Relaxed structures: Cd5S3Te2

In Cd5S3Te2, one S atom in 9 (site 3 of 3) was replaced by N, P or Cl. All runs used one cell of 30 atoms, in which the atoms and the lattice relaxed.

Cd5S3Te2 (Cm), relaxed in r2SCAN:
{"group": "Cm", "cell": {"a": 14.405, "b": 4.36, "c": 10.652, "beta": 120.08}, "sites": [["Cd", "2a", 0.1022, 0.5, 0.3756], ["Cd", "2a", 0.2028, 0, 0.8181], ["Cd", "2a", 0.2801, 0.5, 0.1778], ["Cd", "2a", 0.4246, 0, 0.63], ["Cd", "2a", 0.4906, 0.5, 0.9969], ["S", "2a", 0.0104, 0, 0.7696], ["S", "2a", 0.0867, 0.5, 0.1274], ["S", "2a", 0.2974, 0.5, 0.9497], ["Te", "2a", 0.2081, 0, 0.5571], ["Te", "2a", 0.3973, 0, 0.3479]]}

N substituting for S (site 3 of 3) in Cd5S3Te2 (Cm), 1 in 9, relaxed in r2SCAN:
30
Lattice="7.1306 -6.3582 0.0108 -7.1306 -6.3582 -0.0108 5.1718 0 -9.2787" pbc="T T T"
S 5.754 -10.58 -8.125
S 5.754 -6.375 -8.125
S 5.8 -2.119 -8.077
Cd 1.203 -8.478 -7.665
Cd 1.114 -4.282 -7.66
Cd 8.245 -6.315 -7.649
Te 1.898 -2.119 -6.028
Te 1.896 -10.591 -5.946
Te 1.896 -6.364 -5.946
Cd 4.694 -10.563 -5.845
Cd 4.694 -6.392 -5.845
Cd 4.692 -2.119 -5.801
Te -1.809 -6.341 -4.109
Te 5.322 -4.256 -4.098
Te 5.18 -8.478 -4.028
Cd 0.795 -2.119 -3.416
Cd 0.899 -10.277 -3.227
Cd 0.899 -6.678 -3.227
S -5.813 -6.301 -2.188
S 1.318 -4.296 -2.177
N 1.338 -8.478 -2.111
Cd 3.462 -8.478 -1.682
Cd -3.323 -6.368 -1.715
Cd 3.808 -4.229 -1.704
S -2.548 -8.478 -0.49
S 4.475 -6.386 -0.479
S -2.656 -4.211 -0.49
Cd 0.077 -8.478 -0.333
Cd 7.003 -6.373 -0.053
Cd -0.127 -4.224 -0.064

N substituting for S (site 3 of 3) in Cd5S3Te2 (Cm), 1 in 9, relaxed in PBEsol:
30
Lattice="7.0568 -6.2864 0.0194 -7.0568 -6.2864 -0.0194 5.1069 0 -9.1966" pbc="T T T"
S 5.686 -10.459 -8.051
S 5.686 -6.305 -8.051
S 5.735 -2.095 -8.003
Cd 1.186 -8.382 -7.597
Cd 8.154 -6.244 -7.577
Cd 1.097 -4.233 -7.596
Te 1.873 -2.095 -5.973
Te 1.863 -10.474 -5.884
Te 1.863 -6.29 -5.884
Cd 4.633 -10.445 -5.796
Cd 4.633 -6.318 -5.796
Cd 4.638 -2.095 -5.748
Te -1.793 -6.266 -4.081
Te 5.264 -4.211 -4.061
Te 5.116 -8.382 -3.992
Cd 0.776 -2.095 -3.391
Cd 0.88 -10.165 -3.2
Cd 0.88 -6.599 -3.2
S -5.759 -6.229 -2.182
S 1.298 -4.249 -2.162
N 1.322 -8.382 -2.089
Cd 3.432 -8.382 -1.667
Cd -3.291 -6.297 -1.709
Cd 3.765 -4.181 -1.689
S -2.52 -8.382 -0.489
S 4.432 -6.314 -0.473
S -2.625 -4.163 -0.493
Cd 0.073 -8.382 -0.32
Cd -0.122 -4.175 -0.06
Cd 6.935 -6.302 -0.041

P substituting for S (site 3 of 3) in Cd5S3Te2 (Cm), 1 in 9, relaxed in r2SCAN:
30
Lattice="7.2237 -6.4354 0.0062 -7.2237 -6.4354 -0.0062 5.2454 0 -9.3413" pbc="T T T"
S 5.84 -10.721 -8.112
S 5.84 -6.44 -8.112
S 5.841 -2.145 -8.12
Cd 1.134 -8.58 -7.692
Cd 8.36 -6.442 -7.744
Cd 1.137 -4.284 -7.75
Te 1.912 -10.747 -6.075
Te 1.912 -6.414 -6.075
Te 1.955 -2.145 -6.096
Cd 4.705 -10.709 -5.858
Cd 4.705 -6.452 -5.858
Cd 4.755 -2.145 -5.828
Te 5.332 -8.58 -4.125
Te -1.9 -6.409 -4.139
Te 5.324 -4.317 -4.133
Cd 0.845 -2.145 -3.477
Cd 0.854 -10.676 -3.4
Cd 0.854 -6.485 -3.4
S -5.864 -6.455 -2.165
S 1.359 -4.271 -2.158
P 1.369 -8.58 -2.149
Cd 3.811 -8.58 -1.687
Cd -3.353 -6.439 -1.703
Cd 3.871 -4.287 -1.696
S 4.611 -6.422 -0.465
S -2.613 -4.303 -0.471
S -2.671 -8.58 -0.448
Cd -0.098 -8.58 -0.118
Cd 7.137 -6.424 -0.021
Cd -0.086 -4.302 -0.028

P substituting for S (site 3 of 3) in Cd5S3Te2 (Cm), 1 in 9, relaxed in PBEsol:
30
Lattice="7.1474 -6.3632 0.0141 -7.1474 -6.3632 -0.0141 5.1797 0 -9.2588" pbc="T T T"
S 5.772 -10.597 -8.039
S 5.772 -6.371 -8.039
S 5.772 -2.121 -8.045
Cd 8.268 -6.372 -7.67
Cd 1.121 -4.233 -7.684
Cd 1.116 -8.484 -7.621
Te 1.882 -10.63 -6.017
Te 1.882 -6.338 -6.017
Te 1.929 -2.121 -6.036
Cd 4.649 -10.59 -5.808
Cd 4.649 -6.379 -5.808
Cd 4.7 -2.121 -5.774
Te 5.265 -8.484 -4.086
Te -1.884 -6.335 -4.108
Te 5.263 -4.27 -4.094
Cd 0.838 -10.561 -3.377
Cd 0.838 -6.407 -3.377
Cd 0.826 -2.121 -3.449
S -5.808 -6.381 -2.156
P 1.349 -8.484 -2.136
S 1.339 -4.224 -2.141
Cd 3.772 -8.484 -1.668
Cd -3.321 -6.369 -1.694
Cd 3.827 -4.237 -1.68
S 4.564 -6.352 -0.459
S -2.584 -4.254 -0.473
S -2.641 -8.484 -0.445
Cd -0.097 -8.484 -0.115
Cd 7.065 -6.35 -0.01
Cd -0.083 -4.255 -0.024

Cl substituting for S (site 3 of 3) in Cd5S3Te2 (Cm), 1 in 9, relaxed in r2SCAN:
30
Lattice="7.254 -6.61 -0.0502 -7.254 -6.61 0.0502 5.3405 0 -9.2886" pbc="T T T"
Cd 5.122 -8.813 -9.114
S 5.939 -11.019 -8.115
S 5.939 -6.607 -8.115
S 5.896 -2.203 -8.115
Cd 8.47 -6.624 -7.658
Cd 1.155 -8.813 -7.639
Cd 1.216 -4.393 -7.608
Te 2.016 -11.003 -6.083
Te 2.016 -6.624 -6.083
Te 1.99 -2.203 -6.03
Cd 4.835 -11.049 -5.811
Cd 4.835 -6.577 -5.811
Cd 4.805 -2.203 -5.829
Te 5.393 -8.813 -4.186
Te -1.891 -6.632 -4.078
Te 5.363 -4.384 -4.129
Cd 0.839 -11.26 -3.554
Cd 0.839 -6.367 -3.554
Cd 0.882 -2.203 -3.412
Cl 1.377 -8.813 -2.168
S -5.865 -6.645 -2.054
S 1.389 -4.371 -2.104
Cd 4.086 -8.813 -1.703
Cd 3.919 -4.412 -1.681
Cd -3.335 -6.604 -1.631
S 4.576 -6.613 -0.498
S -2.688 -8.813 -0.446
S -2.678 -4.403 -0.448
Cd 7.123 -6.606 -0.054
Cd -0.131 -4.411 -0.004

Cl substituting for S (site 3 of 3) in Cd5S3Te2 (Cm), 1 in 9, relaxed in PBEsol:
30
Lattice="7.1802 -6.5359 -0.0424 -7.1802 -6.5359 0.0424 5.2768 0 -9.2044" pbc="T T T"
Cd 5.064 -8.715 -9.031
S 5.877 -10.899 -8.041
S 5.877 -6.53 -8.041
S 5.833 -2.179 -8.043
Cd 1.142 -8.715 -7.57
Cd 8.381 -6.547 -7.578
Cd 1.201 -4.346 -7.536
Te 1.995 -10.877 -6.025
Te 1.995 -6.552 -6.025
Te 1.965 -2.179 -5.971
Cd 4.785 -10.926 -5.76
Cd 4.785 -6.503 -5.76
Cd 4.752 -2.179 -5.782
Te 5.333 -8.715 -4.148
Te 5.298 -4.333 -4.091
Te -1.883 -6.561 -4.048
Cd 0.821 -11.129 -3.522
Cd 0.821 -6.3 -3.522
Cd 0.864 -2.179 -3.382
Cl 1.355 -8.715 -2.153
S 1.37 -4.322 -2.085
S -5.81 -6.571 -2.042
Cd 4.033 -8.715 -1.69
Cd 3.874 -4.364 -1.664
Cd -3.306 -6.529 -1.622
S 4.529 -6.539 -0.487
S -2.659 -8.715 -0.447
S -2.652 -4.354 -0.445
Cd 7.048 -6.532 -0.046
Cd -0.132 -4.361 -0.004
